Relaxed structures: Ag2Al5

The amount of Cd in Ag2Al5 was varied, by putting it in place of one Al atom (site 1 of 3) in cells of 28 and 7 atoms. In each cell the atoms and the lattice relaxed.

Ag2Al5 (R-3m), relaxed in r2SCAN (VASP):
{"group": "R-3m", "cell": {"a": 2.877, "c": 47.609}, "sites": [["Ag", "6c", 0, 0, 0.1412], ["Al", "3a", 0, 0, 0], ["Al", "6c", 0, 0, 0.286], ["Al", "6c", 0, 0, 0.4281]]}

Cd substituting for Al (site 1 of 3) in Ag2Al5 (R-3m), 5% Cd, relaxed in PBEsol (VASP):
{"group": "R3m", "cell": {"a": 5.784, "c": 47.691}, "sites": [["Ag", "3a", 0, 0, 0.3581], ["Ag", "3a", 0, 0, 0.6407], ["Ag", "9b", 0.0034, 0.5017, 0.3571], ["Ag", "9b", 0.1669, 0.3338, 0.9746], ["Al", "3a", 0, 0, 0.2149], ["Al", "3a", 0, 0, 0.5012], ["Al", "3a", 0, 0, 0.7851], ["Al", "3a", 0, 0, 0.9291], ["Al", "9b", 0.0004, 0.5002, 0.9289], ["Al", "9b", 0.0011, 0.5006, 0.5003], ["Al", "9b", 0.1669, 0.3338, 0.4037], ["Al", "9b", 0.167, 0.3341, 0.5485], ["Al", "9b", 0.1704, 0.3408, 0.1198], ["Cd", "3a", 0, 0, 0.0721]]}

Cd substituting for Al (site 1 of 3) in Ag2Al5 (R-3m), 5% Cd, relaxed in r2SCAN (VASP):
{"group": "R3m", "cell": {"a": 5.777, "c": 47.928}, "sites": [["Ag", "3a", 0, 0, 0.3598], ["Ag", "3a", 0, 0, 0.6412], ["Ag", "9b", 0.0005, 0.5003, 0.3591], ["Ag", "9b", 0.1685, 0.337, 0.9761], ["Al", "3a", 0, 0, 0.0719], ["Al", "3a", 0, 0, 0.2143], ["Al", "3a", 0, 0, 0.4989], ["Al", "3a", 0, 0, 0.7856], ["Al", "9b", 0.0002, 0.5001, 0.7854], ["Al", "9b", 0.0008, 0.5004, 0.9284], ["Al", "9b", 0.0071, 0.5035, 0.213], ["Al", "9b", 0.1669, 0.3338, 0.4054], ["Al", "9b", 0.1674, 0.3347, 0.8329], ["Cd", "3a", 0, 0, 0.9275]]}

Cd substituting for Al (site 1 of 3) in Ag2Al5 (R-3m), 20% Cd, relaxed in PBEsol (VASP):
7
Lattice="1.4539 2.5182 0 1.4539 -2.5182 0 -1.4539 -0.8394 -16.2215" pbc="T T T"
Al 1.454 -0.839 -16.087
Al 0 0 -13.838
Al 0 -1.679 -11.594
Ag 1.454 -0.839 -9.44
Ag 0 0 -7.105
Cd 1.454 0.839 -4.676
Al 1.454 -0.839 -2.145

Cd substituting for Al (site 1 of 3) in Ag2Al5 (R-3m), 20% Cd, relaxed in r2SCAN (VASP):
7
Lattice="1.455 2.5202 0 1.455 -2.5202 0 -1.455 -0.8401 -16.3347" pbc="T T T"
Al 1.455 -0.84 -16.187
Al 0 0 -13.955
Al 0 -1.68 -11.726
Ag 1.455 -0.84 -9.54
Ag 0 0 -7.157
Cd 1.455 0.84 -4.665
Al 1.455 -0.84 -2.109
